Cubic Mg2ScNbO6 from first principles

This crystal was built from Ba2ScNbO6 (Fm-3m) by replacing Ba by Mg.

Method
The geometry is from HSE06 (VASP, 520 eV cutoff) under symmetry constraints. Single-point runs followed with the hybrid DD-r2SCANH (VASP). Values from r2SCAN (VASP) and the machine-learned potential MACE-MPA-0 follow a separate relaxation.

Computing times, on virtual CPUs of a shared Intel Xeon server
Method | k-points | One run
HSE06 (VASP) | 3×3×3 | 9.7 min on 2 CPUs
r2SCAN (VASP) | 6×6×6 | 2 min on 1 CPU
DD-r2SCANH (VASP) | 3×3×3 | 6.7 min on 2 CPUs
MACE-MPA-0 | n/a | under 1 s on 1 CPU
One run is the wall time to compute the 10-atom cell from scratch, at fixed geometry with those k-points, plus any analysis of its bands, orbitals and charges, which differs between methods. One run of DD-r2SCANH (VASP) leaves out the run for its permittivity. Semilocal runs correct the energies, forces and stresses of HSE06 (VASP) for a coarse k-mesh, and a single run's time leaves them out.

A machine-learned potential finds that this structure, once disturbed, distorts and gains at least 484 meV per atom. DD-r2SCANH is a dielectric-dependent global hybrid on r2SCAN, whose share of exact exchange is 1/ε∞. By the cell's electronic permittivity in PBEsol, 1/ε∞ is 18.6%. The HSE06 k-mesh is coarse, which can put its gap about 0.05 eV off.

Properties
Band gap (eV): HSE06 gives 2.45, r2SCAN gives 1.80, DD-r2SCANH gives 3.20
Formation energy (eV/atom): HSE06 gives −2.513, r2SCAN gives −2.644, MACE-MPA-0 gives −2.501
Volume per atom (Å³): HSE06 gives 12.37, r2SCAN gives 12.50, MACE-MPA-0 gives 13.09
Harmonic-mean electron mass (m_e): r2SCAN gives 0.322
Highest TO phonon at Γ (cm⁻¹): MACE-MPA-0 gives 879

In HSE06 the gap is direct; the valence edge is mainly O p; the conduction edge is mainly Mg s and O s.

Stability
At 0 K, PBEsol in the program Quantum ESPRESSO finds it unstable, with imaginary vibration at the zone centre (down to 306i cm⁻¹).

Structure
data_Mg2ScNbO6
_symmetry_space_group_name_H-M 'Fm-3m'
_symmetry_Int_Tables_number 225
_cell_length_a 7.91
_cell_length_b 7.91
_cell_length_c 7.91
_cell_angle_alpha 90
_cell_angle_beta 90
_cell_angle_gamma 90
loop_
_atom_site_label
_atom_site_fract_x
_atom_site_fract_y
_atom_site_fract_z
O1 0 0 0.255
Sc1 0 0 0
Nb1 0 0 0.5
Mg1 0.25 0.25 0.25

Sc has 6 O at 2.02 Å; Nb has 6 O at 1.94 Å.